Hexagonal MgHgV3O8 from first principles

The starting structure is that of Mg2Mn3O8 (P63mc), with Mn replaced by V, and the Mg on one of its sites replaced by Hg.

VASP relaxed the atoms and the lattice in PBE+U, with PBE PAW potentials (O, Mg, V_pv, Hg), a 520 eV cutoff, Gaussian smearing of 0.05 eV, U = 3.25 eV on V d and 5×5×2 k-points along the computed cell's own vectors. r2SCAN was run once at that geometry, with no U, from the same starting spins. The spins are collinear and spin–orbit coupling is left out, so no moment has an orbital part. An atom's moment is the part within a sphere round it, so the atoms' moments needn't add up to the cell's. In a test, such moments on V to Ni lay typically 0.2 to 0.4 μB from measured ordered moments. In a test, a search of spin orders like the one below ended with antiparallel spins for three in four known antiferromagnets, and with parallel ones for seven in eight ferromagnets.

Computing times, on virtual CPUs of a shared Intel Xeon server
Method | k-points | Work | Runs | Total CPU time
PBE+U (VASP) | 5×5×2 | 1 cell of 26 atoms, relaxed | 5 | 2.8 h
r2SCAN (VASP) | 5×5×2 | 1 cell of 26 atoms, fixed geometry | 1 | 50 min
A total includes any relaxation, mostly from another method's geometry, and further runs for band edges, spin states, other properties or references, whose cells and meshes can differ.

A machine-learned potential finds that the relaxed structure, once disturbed, distorts and gains about 12 meV per atom or more. The PBE+U formation energy is against the pure elements, each relaxed by the same method but with no U on V. It includes the fitted corrections of Wang et al. (2021) that the Materials Project uses: −0.687 eV for each O and −1.700 eV for each V. In a test on known compounds, such values lay typically 0.05 eV per atom from measured enthalpies, and over 0.18 in one case of ten. It doesn't show whether the crystal is stable against other compounds.

The crystal is hexagonal, P63mc (No. 186), with a = 5.986 Å, c = 10.235 Å. These and the sites are of the conventional cell, and the computed one has 26 atoms.

Element | Site | Position | Spin moment in PBE+U (μB) | Spin moment in r2SCAN (μB)
O | 6c | 0.3073, 0.1537, 0.1545 | −0.05 | −0.06
O | 6c | 0.0209, 0.5105, 0.3502 | −0.02 | −0.02
O | 2a | 0, 0, 0.3501 | 0.00 | 0.00
O | 2b | 1/3, 2/3, 0.1353 | −0.01 | −0.01
Mg | 2b | 2/3, 1/3, 0.4298 | 0.00 | 0.00
V | 6c | 0.1627, 0.3254, 0.2461 | 1.04 | 1.02
Hg | 2b | 2/3, 1/3, 0.0259 | 0.01 | 0.02

Property | Method and value
Net spin moment of the 26-atom cell | PBE+U gives 6.00 μB, r2SCAN gives 5.99 μB
Formation energy | PBE+U gives −2.225 eV/atom
Volume | PBE+U gives 12.22 Å³ per atom

In PBE+U the state given has parallel spins, and a gap at the computed k-points. Its spins started with sizes of 3 μB on V. The crystal was first relaxed from a start with parallel spins, and two other patterns of signs were then tried at that geometry. The first state is the one given. The nearest other had antiparallel spins that cancel, and lay within 1 meV per atom of V of it, above or below. So small a difference leaves the true order open. The relaxation kept the symmetry of the atoms and their starting spins. Any distortions of under 0.02 Å were then averaged out.